Crystal record: Zn2V2Ta2O9 (P-3c1)

The starting structure is that of Mn2Zn2Nb2O9 (P3c1), with Mn replaced by V, and Nb replaced by Ta.

Method
VASP relaxed the atoms and the lattice in PBE+U, with PBE PAW potentials (O, V_pv, Zn, Ta_pv), a 520 eV cutoff, Gaussian smearing of 0.05 eV, U = 3.25 eV on V d and 5×5×2 k-points along the computed cell's own vectors. r2SCAN was run once at that geometry, with no U, from the same starting spins. The spins are collinear and spin–orbit coupling is left out, so no moment has an orbital part. An atom's moment is the part within a sphere round it, so the atoms' moments needn't add up to the cell's. In a test, such moments on V to Ni lay typically 0.2 to 0.4 μB from measured ordered moments. In a test, a search of spin orders like the one below ended with antiparallel spins for three in four known antiferromagnets, and with parallel ones for seven in eight ferromagnets.

Computing times, on virtual CPUs of a shared server
Method | k-points | Work | Runs | Total CPU time
PBE+U (VASP) | 5×5×2 | 1 cell of 30 atoms, relaxed | 6 | 2.8 h
r2SCAN (VASP) | 5×5×2 | 1 cell of 30 atoms, fixed geometry | 1 | 51 min
A total includes any relaxation, mostly from another method's geometry, and further runs for band edges, spin states, other properties or references, whose cells and meshes can differ.

The PBE+U formation energy is against the pure elements, each relaxed by the same method but with no U on V. It includes the fitted corrections of Wang et al. (2021) that the Materials Project uses: −0.687 eV for each O and −1.700 eV for each V. In a test on known compounds, such values lay typically 0.05 eV per atom from measured enthalpies, and over 0.18 in one case of ten. It doesn't show whether the crystal is stable against other compounds.

Structure
The crystal is trigonal (P-3c1). Its 30-atom cell in extended XYZ format, in Å:
30
Lattice="5.2836 0 0 -2.6418 4.5758 0 0 0 14.4858" pbc="T T T"
O 1.862 3.044 8.52
O -1.892 3.277 10.908
O 0.926 4.485 6.053
O 0.779 1.531 6.053
O 4.347 1.441 8.52
O 1.892 3.277 3.665
O -0.779 1.531 13.296
O 1.716 0.091 8.52
O 0.937 1.441 1.277
O -1.705 3.135 6.053
O 1.705 3.135 13.296
O 3.568 0.091 1.277
O 3.784 0 10.908
O 0.75 1.299 10.908
O 1.5 0 3.665
O 3.421 3.044 1.277
O -0.75 1.299 3.665
O -0.926 4.485 13.296
V 0 3.051 0.14
V 0 3.051 7.383
V 2.642 1.525 14.433
V 2.642 1.525 7.19
Zn 2.642 1.525 10.297
Zn 0 3.051 4.277
Zn 0 3.051 11.519
Zn 2.642 1.525 3.054
Ta 0 0 9.327
Ta 0 0 2.084
Ta 0 0 12.489
Ta 0 0 5.246

Spin moments in μB, in the same order of atoms:
PBE+U: 0.00 0.00 0.00 0.00 0.00 0.00 0.00 0.00 0.00 0.00 0.00 0.00 0.00 0.00 0.00 0.00 0.00 0.00 2.63 −2.63 −2.63 2.63 0.00 0.00 0.00 0.00 0.00 0.00 0.00 0.00
r2SCAN: 0.00 0.00 0.00 0.00 0.00 0.00 0.00 0.00 0.00 0.00 0.00 0.00 0.00 0.00 0.00 0.00 0.00 0.00 2.51 −2.51 −2.51 2.51 0.00 0.00 0.00 0.00 0.00 0.00 0.00 0.00

Results
Property | Method and value
Net spin moment of the 30-atom cell | PBE+U gives 0.00 μB, r2SCAN gives 0.00 μB
Formation energy | PBE+U gives −2.613 eV/atom
Volume | PBE+U gives 11.67 Å³ per atom

In PBE+U the state given has antiparallel spins that cancel, and a gap at the computed k-points. Its spins started with sizes of 3 μB on V. The crystal was first relaxed from a start with parallel spins, and two other patterns of signs were then tried at that geometry. The lower lay 126 meV per atom of V below the first state, so it was relaxed in its turn and is the one given. The first had parallel spins, with a net moment of 12.00 μB for this cell. An order that wasn't tried may lie lower. The relaxation kept the symmetry of the atoms and their starting spins. Any distortions of under 0.02 Å were then averaged out. The crystal started in the space group P3c1 and ended in P-3c1. That change may belong to this one state at 0 K, and need not be seen in a sample.